Crystal record: Sc6AlN7 (I4/mmm)

Sc6AlN7 was modelled from Sc6InN7 (I4/mmm; itself made from ScN by substitution) by replacing In by Al.

Structure relaxed by HSE06 in a DFT program. Relaxed separately: r2SCAN, the machine-learned potential PET-OMAD-S and PBEsol.

Computing times, on virtual CPUs of a shared AMD EPYC server
Method | k-points | One run
HSE06 | 9×9×9 | 33 s on 16 CPUs
PBEsol | 9×9×9 | 43 s on 1 CPU
r2SCAN | 9×9×9 | 86 s on 1 CPU
PET-OMAD-S | n/a | under 1 s on 1 CPU
One run is the wall time to compute the 14-atom cell from scratch, at fixed geometry with those k-points, plus any analysis of its bands, orbitals and charges, which differs between methods.

Tetragonal, I4/mmm (No. 139), with a = 3.147 Å, c = 30.914 Å
N 4e (0, 0, 0.2866), 4e (0, 0, 0.1409), 4e (0, 0, 0.4336), 2a (0, 0, 0)
Sc 4e (0, 0, 0.2135), 4e (0, 0, 0.3595), 4e (0, 0, 0.0676)
Al 2b (0, 0, 1/2)

Sc has 6 N at 2.09 to 2.29 Å; Al has 6 N at 2.05 to 2.23 Å.

Band gap (eV): HSE06 gives 0.97, r2SCAN gives 0.38, PBEsol gives 0.00
Formation energy (eV/atom): HSE06 gives −1.934, r2SCAN gives −2.032, PET-OMAD-S gives −1.949, PBEsol gives −1.917
Volume per atom (Å³): HSE06 gives 10.94, r2SCAN gives 11.01, PET-OMAD-S gives 10.79, PBEsol gives 10.81
Bulk modulus (GPa): PET-OMAD-S gives 195, PBEsol gives 215
Harmonic-mean electron mass (m_e): r2SCAN gives 0.243
Harmonic-mean hole mass (m_e): r2SCAN gives 0.35
Shear modulus (GPa): PET-OMAD-S gives 164, PBEsol gives 167
Debye temperature from elasticity (K): PET-OMAD-S gives 913, PBEsol gives 921

In HSE06 the gap is nearly direct.

A sample of this composition has been made, with a cell that fits Fm-3m (Höglund et al., 2009).

At 0 K, PBEsol finds no imaginary vibration at the zone centre, though r2SCAN finds it unstable, with imaginary vibration at the zone centre (down to 134i cm⁻¹).